Relaxed structures: CrNbS4

Biaxial strain was applied to CrNbS4 in the (0001) plane. Positive strain is tensile. The atoms and the rest of the lattice relaxed, so that the only stress is the imposed one.

CrNbS4 (P-6m2), -2.4% biaxial strain in the (0001) plane, relaxed in rVV10 (doubtful):
{"group": "P-6m2", "cell": {"a": 3.163, "c": 12.252}, "sites": [["Cr", "1f", "2/3", "1/3", 0.5], ["Nb", "1c", "1/3", "2/3", 0], ["S", "2h", "1/3", "2/3", 0.3813], ["S", "2i", "2/3", "1/3", 0.1346]]}

CrNbS4 (P-6m2), -1.2% biaxial strain in the (0001) plane, relaxed in rVV10 (doubtful):
{"group": "P-6m2", "cell": {"a": 3.202, "c": 12.193}, "sites": [["Cr", "1f", "2/3", "1/3", 0.5], ["Nb", "1c", "1/3", "2/3", 0], ["S", "2h", "1/3", "2/3", 0.3814], ["S", "2i", "2/3", "1/3", 0.134]]}

CrNbS4 (P-6m2), +1.2% biaxial strain in the (0001) plane, relaxed in rVV10 (doubtful):
{"group": "P-6m2", "cell": {"a": 3.28, "c": 12.078}, "sites": [["Cr", "1f", "2/3", "1/3", 0.5], ["Nb", "1c", "1/3", "2/3", 0], ["S", "2h", "1/3", "2/3", 0.3818], ["S", "2i", "2/3", "1/3", 0.133]]}

CrNbS4 (P-6m2), +2.4% biaxial strain in the (0001) plane, relaxed in rVV10 (doubtful):
{"group": "P-6m2", "cell": {"a": 3.319, "c": 11.999}, "sites": [["Cr", "1f", "2/3", "1/3", 0.5], ["Nb", "1c", "1/3", "2/3", 0], ["S", "2h", "1/3", "2/3", 0.3818], ["S", "2i", "2/3", "1/3", 0.1327]]}

CrNbS4 (P-6m2), +2.4% biaxial strain in the (0001) plane, other dimensions held, relaxed in rVV10 (doubtful):
{"group": "P-6m2", "cell": {"a": 3.319, "c": 12.136}, "sites": [["Cr", "1f", "2/3", "1/3", 0.5], ["Nb", "1c", "1/3", "2/3", 0], ["S", "2h", "1/3", "2/3", 0.3829], ["S", "2i", "2/3", "1/3", 0.1314]]}
